Relaxed structures: Au2CuSn3

The amount of In in Au2CuSn3 was varied, by putting it in place of one Au atom in cells of 24 and 12 atoms. In each cell the atoms and the lattice relaxed.

In substituting for Au in Au2CuSn3 (R-3c), 12.5% In, relaxed in PBEsol:
24
Lattice="-7.5195 0 0 -3.7598 -6.5121 0 -3.7598 -2.1707 10.6347" pbc="T T T"
Cu -11.279 -6.512 0.01
Au -3.76 -2.171 0.053
Sn -6.338 -6.521 1.268
Sn -9.998 -4.274 1.268
Sn -6.222 -2.229 1.268
In -11.279 -6.512 2.615
Au -7.52 -4.341 2.695
Cu -3.76 -2.171 2.67
Sn -8.625 -6.492 4.067
Sn -5.104 -4.223 4.067
Sn -8.83 -2.309 4.067
Au -11.279 -6.512 5.347
Cu -7.52 -4.341 5.336
Au -3.76 -2.171 5.293
Sn -6.241 -6.479 6.645
Sn -10.011 -4.38 6.645
Sn -6.307 -2.165 6.645
Cu -11.279 -6.512 7.945
Au -7.52 -4.341 7.912
Au -3.76 -2.171 8.05
Sn -8.771 -6.541 9.307
Sn -4.989 -4.326 9.307
Sn -8.798 -2.158 9.307
Au -11.279 -6.512 10.512

In substituting for Au in Au2CuSn3 (R-3c), 25% In, relaxed in PBEsol (doubtful):
12
Lattice="3.8101 2.1998 5.2988 -3.8101 2.1998 5.2988 0 -4.3995 5.2988" pbc="T T T"
Cu 0 0 0.024
In 0 0 2.605
Au 0 0 5.313
Sn 1.282 -2.119 6.555
Sn -2.476 -0.051 6.555
Sn 1.194 2.17 6.555
Cu 0 0 7.932
Sn -1.381 -2.085 9.362
Sn 2.496 -0.154 9.362
Sn -1.115 2.238 9.362
Au 0 0 10.517
Au 0 0 13.288
